Tetragonal SrAu2S4 from first principles

SrAu2S4 was built from SrAu2O4 (I41/a) by replacing O by S.

Structure relaxed by LDA in the program Quantum ESPRESSO. Also run on that structure: the hybrid HSE06@PBE (GPAW). Relaxed separately: the machine-learned potential SevenNet-0.

Computing times, on virtual CPUs of a shared server
Method | k-points | One run
LDA (Quantum ESPRESSO) | 5×5×5 | 2.8 min on 6 CPUs
HSE06@PBE (GPAW) | 3×3×3 | not given
SevenNet-0 | n/a | under 1 s on 1 CPU
One run is the wall time to compute the 14-atom cell from scratch, at fixed geometry with those k-points, plus any analysis of its bands, orbitals and charges, which differs between methods.

The formation energy's elemental references include the S8 molecule. In LDA, the valence edge lies off the points of symmetry and was only roughly located, which at times puts the hole mass 10% or more off.

Band gap (eV): LDA gives 0.77, HSE06@PBE gives 1.71
Formation energy (eV/atom): LDA gives −0.788, SevenNet-0 gives −0.603
Volume per atom (Å³): LDA gives 21.30, SevenNet-0 gives 23.61
Bulk modulus (GPa): SevenNet-0 gives 50
Harmonic-mean electron mass (m_e): LDA gives 0.981
Harmonic-mean hole mass (m_e): LDA gives 1.64

In LDA the gap is indirect; the valence edge is mainly S p; the conduction edge is mainly S p and Au d.

At 0 K, SevenNet-0 finds a vibration that is very soft or unstable.

The crystal is tetragonal (I41/a). Its primitive cell in POSCAR format:
SrAu2S4
1.0
-3.5385 3.5385 5.9541
3.5385 -3.5385 5.9541
3.5385 3.5385 -5.9541
S Sr Au
8 2 4
Direct
0.0543 0.4129 0.0692
0.7351 0.3043 0.1414
0.1629 0.5937 0.8586
0.3437 0.9851 0.9308
0.6957 0.8371 0.4308
0.0149 0.9457 0.3586
0.4063 0.2649 0.5692
0.5871 0.6563 0.6414
0.75 0.25 0.5
0 0 0
0.375 0.625 0.75
0.375 0.125 0.75
0.875 0.625 0.25
0.375 0.625 0.25

Sr has 8 S at 2.99 to 3.00 Å; Au has 4 S at 2.33 to 2.35 Å.